Crystal record: Sr2AlTaSe6 (C2/m)

Sr2AlTaSe6 was derived from Sr2AlTaS6 (C2/m; itself made from Sr2InTaO6 by substitution) by replacing S by Se.

How was it computed?
VASP relaxed the cell in PBEsol, with PBE PAW potentials (Al, Se, Sr_sv, Ta_pv), a 520 eV cutoff, Gaussian smearing of 0.1 eV. A copy was also relaxed with the machine-learned potential MACE-MPA-0.

Computing times, on virtual CPUs of a shared server
Method | k-points | One run
PBEsol (VASP) | 6×6×5 | 4.9 min on 2 CPUs
MACE-MPA-0 | n/a | under 1 s on 1 CPU
One run is the wall time to compute the 10-atom cell from scratch, at fixed geometry with those k-points, plus any analysis of its bands, orbitals and charges, which differs between methods.

A machine-learned potential finds that this structure, once disturbed, distorts and gains at least 50 meV per atom.

Where are the atoms?
The crystal is monoclinic (C2/m). Its primitive cell in extended XYZ format, in Å:
10
Lattice="6.0307 -3.49 -0.0594 6.0307 3.49 -0.0594 -4.1342 0 5.8574" pbc="T T T"
Al 0 0 0
Se 2.355 0 0.878
Se 5.572 0 4.861
Se 2.516 -1.769 4.028
Se 5.411 -1.769 1.711
Se 5.411 1.769 1.711
Se 2.516 1.769 4.028
Sr -0.025 0 4.283
Sr 7.952 0 1.456
Ta 3.964 0 2.869

Sr has 5 Se at 3.02 to 3.11 Å; Ta has 6 Se at 2.56 Å; Al has 6 Se at 2.51 to 2.55 Å.

What does the calculation predict?
Band gap (eV): PBEsol gives 0.02
Formation energy (eV/atom): PBEsol gives −1.149, MACE-MPA-0 gives −1.151
Volume per atom (Å³): PBEsol gives 24.49, MACE-MPA-0 gives 25.51

The PBEsol gap is so narrow that the bands may be crossed or inverted.

What is known of its stability?
At 0 K, MACE-MPA-0 finds it unstable, with imaginary vibration at the zone centre (down to 30i cm⁻¹).